Relaxed structures: SiGe

The amount of Sb in SiGe was varied, by putting it in place of one Ge atom (site 3 of 3) in cells of 36, 24 and 12 atoms. In each cell the atoms and the lattice relaxed.

SiGe (C2/m), relaxed in r2SCAN (VASP):
{"group": "C2/m", "cell": {"a": 17.085, "b": 3.925, "c": 7.841, "beta": 103.27}, "sites": [["Ge", "4i", 0.1231, 0.5, 0.4343], ["Ge", "4i", 0.1235, 0.5, 0.9392], ["Ge", "4i", 0.2102, 0.5, 0.7299], ["Si", "4i", 0.0397, 0, 0.3945], ["Si", "4i", 0.0402, 0, 0.8954], ["Si", "4i", 0.2071, 0.5, 0.2289]]}

SiGe (C2/m), relaxed in PBEsol (GPAW):
{"group": "C2/m", "cell": {"a": 17.109, "b": 3.935, "c": 7.854, "beta": 103.27}, "sites": [["Ge", "4i", 0.123, 0.5, 0.4344], ["Ge", "4i", 0.1234, 0.5, 0.9388], ["Ge", "4i", 0.2101, 0.5, 0.7297], ["Si", "4i", 0.0396, 0, 0.3945], ["Si", "4i", 0.04, 0, 0.8953], ["Si", "4i", 0.2071, 0.5, 0.2288]]}

Sb substituting for Ge (site 3 of 3) in SiGe (C2/m), 5.56% Sb, relaxed in r2SCAN (VASP):
36
Lattice="-1.8153 3.8975 7.6575 -6.7534 1.9777 -7.6596 -8.6014 -5.9227 0.0442" pbc="T T T"
Si -12.231 -1.947 -5.897
Ge -10.855 -0.008 -5.585
Si -6.801 1.97 -4.634
Ge -14.02 -2.002 -4.308
Ge -5.43 0.017 -4.33
Sb -9.926 -3.944 -3.295
Ge -9.918 0.015 -3.321
Si -8.452 -1.848 -2.985
Si -8.532 1.948 -3.012
Ge -13.104 -1.964 -2.025
Ge -4.518 -0.031 -2.05
Si -11.715 -0.025 -1.74
Si -11.861 -3.964 -1.597
Si -7.713 1.94 -0.793
Si -7.71 -1.977 -0.748
Si -16.288 -0.045 -0.725
Ge -6.369 -3.949 -0.454
Ge -6.361 3.899 -0.464
Ge -6.365 -0.017 -0.43
Ge -10.779 -0.023 0.46
Ge -10.803 3.907 0.48
Ge -10.825 -3.962 0.552
Si -9.466 -2 0.832
Si -0.88 -0.009 0.807
Si -9.45 1.947 0.812
Si -5.451 3.883 1.746
Si -5.445 -0.02 1.779
Ge -12.742 -0.045 1.922
Ge -4.096 1.937 2.093
Si -8.602 -2.005 3.04
Si -8.588 1.943 3.018
Ge -7.253 -0.033 3.349
Ge -3.154 1.914 4.356
Si -10.28 -2.145 4.702
Ge -6.305 -0.036 5.615
Si -4.957 1.927 5.927

Sb substituting for Ge (site 3 of 3) in SiGe (C2/m), 5.56% Sb, relaxed in PBEsol (GPAW):
36
Lattice="-1.816 3.9208 7.6821 -6.7658 1.9773 -7.6804 -8.5977 -5.9213 0.0272" pbc="T T T"
Si -12.243 -1.945 -5.926
Ge -10.866 -0.002 -5.608
Si -6.814 1.972 -4.648
Ge -14.032 -1.993 -4.33
Ge -5.438 0.016 -4.343
Sb -9.926 -3.946 -3.318
Ge -9.928 0.021 -3.338
Si -8.46 -1.849 -2.997
Si -8.539 1.958 -3.02
Ge -4.52 -0.029 -2.061
Ge -13.109 -1.952 -2.047
Si -11.723 -0.009 -1.749
Si -11.856 -3.953 -1.619
Si -7.715 -1.973 -0.761
Si -7.724 1.953 -0.8
Si -16.3 -0.023 -0.741
Ge -6.368 -3.946 -0.468
Ge -6.371 3.917 -0.466
Ge -6.369 -0.006 -0.439
Ge -10.821 -3.955 0.538
Ge -10.783 -0.008 0.455
Ge -10.814 3.928 0.481
Si -9.465 -1.987 0.827
Si -0.878 -0.007 0.811
Si -9.454 1.967 0.812
Si -5.461 3.897 1.75
Si -5.449 -0.011 1.775
Ge -12.748 -0.022 1.922
Ge -4.097 1.951 2.097
Si -8.603 -1.99 3.038
Si -8.597 1.96 3.022
Ge -7.254 -0.016 3.354
Ge -3.154 1.929 4.364
Si -10.279 -2.12 4.705
Ge -6.305 -0.017 5.624
Si -4.956 1.949 5.944

Sb substituting for Ge (site 3 of 3) in SiGe (C2/m), 8.33% Sb, relaxed in r2SCAN (VASP):
24
Lattice="-0.0147 -7.8906 -0.0073 8.6001 1.9887 0.0267 -1.7803 3.949 7.6858" pbc="T T T"
Ge 6.368 -3.928 0.511
Ge 6.392 0.011 0.457
Si 7.72 -1.96 0.83
Si 7.716 1.986 0.839
Si 3.131 -5.882 1.73
Si 3.129 -1.995 1.759
Ge 4.427 0 1.914
Ge 4.495 -3.94 2.088
Si -0.001 -3.949 3.012
Si 0.004 0.015 3.013
Ge 1.336 -1.967 3.346
Ge 1.368 1.975 3.335
Sb 5.465 0.02 4.346
Ge 5.445 -3.926 4.356
Si 6.928 -2.077 4.708
Si 6.936 2.112 4.707
Ge 2.284 -1.985 5.619
Ge 2.289 2.011 5.625
Si 3.667 3.955 5.948
Si 3.536 0.01 6.053
Si -0.92 -3.947 6.912
Si -0.908 0.015 6.899
Ge 0.418 -1.967 7.214
Ge 0.437 1.977 7.241

Sb substituting for Ge (site 3 of 3) in SiGe (C2/m), 8.33% Sb, relaxed in PBEsol (GPAW):
24
Lattice="-0.0167 -7.9053 -0.0061 8.6094 1.9945 0.0247 -1.7826 3.9547 7.6913" pbc="T T T"
Ge 6.378 -3.933 0.51
Ge 6.402 0.013 0.462
Si 7.731 -1.962 0.83
Si 7.728 1.991 0.838
Si 3.129 -5.89 1.735
Si 3.13 -1.999 1.76
Ge 4.432 0.001 1.919
Ge 4.501 -3.946 2.085
Si -0.006 -3.955 3.015
Si 0.001 0.013 3.016
Ge 1.334 -1.972 3.35
Ge 1.364 1.978 3.341
Sb 5.472 0.021 4.349
Ge 5.445 -3.931 4.357
Si 6.931 -2.076 4.709
Si 6.939 2.114 4.707
Ge 2.286 -1.99 5.622
Ge 2.292 2.014 5.627
Si 3.67 3.961 5.955
Si 3.545 0.01 6.051
Si -0.925 -3.954 6.917
Si -0.912 0.012 6.904
Ge 0.418 -1.971 7.218
Ge 0.436 1.979 7.241

Sb substituting for Ge (site 3 of 3) in SiGe (C2/m), 16.7% Sb, relaxed in r2SCAN (VASP):
12
Lattice="0 3.9654 0 -1.811 0 7.7689 8.6503 -1.9827 0.0114" pbc="T T T"
Ge 6.443 0 0.482
Si 7.774 1.983 0.839
Si 3.141 1.983 1.745
Ge 4.464 0 1.919
Si 0.028 0 3.026
Ge 1.371 1.983 3.367
Sb 5.466 0 4.385
Si 7.078 1.983 4.773
Ge 2.258 1.983 5.69
Si 3.545 0 6.124
Si -0.929 0 7.017
Ge 0.398 1.983 7.314

Sb substituting for Ge (site 3 of 3) in SiGe (C2/m), 16.7% Sb, relaxed in PBEsol (GPAW):
12
Lattice="0 3.976 0 -1.8106 0 7.7593 8.6533 -1.988 0.0125" pbc="T T T"
Ge 6.453 0 0.484
Si 7.779 1.988 0.84
Si 3.14 1.988 1.75
Ge 4.466 0 1.918
Si 0.026 0 3.024
Ge 1.365 1.988 3.369
Sb 5.467 0 4.378
Si 7.068 1.988 4.765
Ge 2.265 1.988 5.681
Si 3.552 0 6.113
Si -0.928 0 7.009
Ge 0.403 1.988 7.3
